ZrTi2Ta2N5 (R3m)

ZrTi2Ta2N5 was modelled from ZrTi2Nb2N5 (R3m; itself made from TiN by substitution) by replacing Nb by Ta.

VASP relaxed the cell in r2SCAN, with PBE PAW potentials (N, Ti_sv, Zr_sv, Ta_pv), a 520 eV cutoff, Gaussian smearing of 0.1 eV. A copy was also relaxed with PBEsol (VASP) and the machine-learned potential PET-MAD-S 1.6.

Computing times, on virtual CPUs of a shared Intel Xeon server
Method | k-points | One run
r2SCAN (VASP) | 12×12×12 | 3.2 min on 8 CPUs
PBEsol (VASP) | 12×12×12 | 3 min on 4 CPUs
LAK (VASP) | 12×12×12 | 7.8 min on 4 CPUs
PET-MAD-S 1.6 | n/a | under 1 s on 1 CPU
One run is the wall time to compute the 10-atom cell from scratch, at fixed geometry with those k-points, plus any analysis of its bands, orbitals and charges, which differs between methods.

A machine-learned potential finds that this structure, once disturbed, distorts and gains at least 15 meV per atom. The density of states is a broadened average over interpolated bands, and can be 20% or more from the value at the Fermi level itself.

data_ZrTi2Ta2N5
_symmetry_space_group_name_H-M 'R3m'
_symmetry_Int_Tables_number 160
_cell_length_a 3.087
_cell_length_b 3.087
_cell_length_c 38.154
_cell_angle_alpha 90
_cell_angle_beta 90
_cell_angle_gamma 120
loop_
_atom_site_label
_atom_site_fract_x
_atom_site_fract_y
_atom_site_fract_z
N1 0 0 0.6979
N2 0 0 0.0983
N3 0 0 0.5049
N4 0 0 0.9012
N5 0 0 0.2975
Ti1 0 0 0.2026
Ti2 0 0 0.5991
Zr1 0 0 0.8022
Ta1 0 0 0.9971
Ta2 0 0 0.3991

At 0 K, PET-MAD-S 1.6 finds it unstable, with imaginary vibration in a supercell of 40 atoms (down to 227i cm⁻¹).

Property | r2SCAN | PBEsol | PET-MAD-S 1.6
Formation energy (eV/atom) | −1.568 | −1.594 | −1.581
Volume per atom (Å³) | 10.50 | 10.29 | 10.54
Bulk modulus (GPa) | n/a | n/a | 239
Density of states at E_F (states/eV per atom) | 0.41 | 0.41 | n/a

It has no band gap in r2SCAN, and the states at the Fermi level are mainly Ti d and Ta d.